Relaxed structures: Fe6GaAs

In Fe6GaAs, the spins of the Fe atoms were started parallel, alternating in sign from one plane of Fe to the next, or absent. Indices refer to the conventional cell of the ordered crystal (P-6m2). The atoms, the lattice and the sizes of the moments relaxed in each state.

Fe6GaAs (P-6m2), spins ferromagnetic, relaxed in PBE (VASP):
{"group": "P-6m2", "cell": {"a": 5.155, "c": 4.226}, "sites": [["As", "1e", "2/3", "1/3", 0], ["Fe", "3j", 0.1724, 0.3448, 0], ["Fe", "3k", 0.0106, 0.5053, 0.5], ["Ga", "1b", 0, 0, 0.5]]}

Fe6GaAs (P-6m2), spins alternating (0001) planes, relaxed in PBE (VASP):
{"group": "P-6m2", "cell": {"a": 5.069, "c": 4.296}, "sites": [["As", "1e", "2/3", "1/3", 0], ["Fe", "3j", 0.1685, 0.3371, 0], ["Fe", "3k", 0.0082, 0.5041, 0.5], ["Ga", "1b", 0, 0, 0.5]]}

Fe6GaAs (P-6m2), no spin, relaxed in PBE (VASP):
{"group": "P-6m2", "cell": {"a": 5.071, "c": 4.018}, "sites": [["As", "1e", "2/3", "1/3", 0], ["Fe", "3j", 0.1664, 0.3327, 0], ["Fe", "3k", 0.005, 0.5025, 0.5], ["Ga", "1b", 0, 0, 0.5]]}
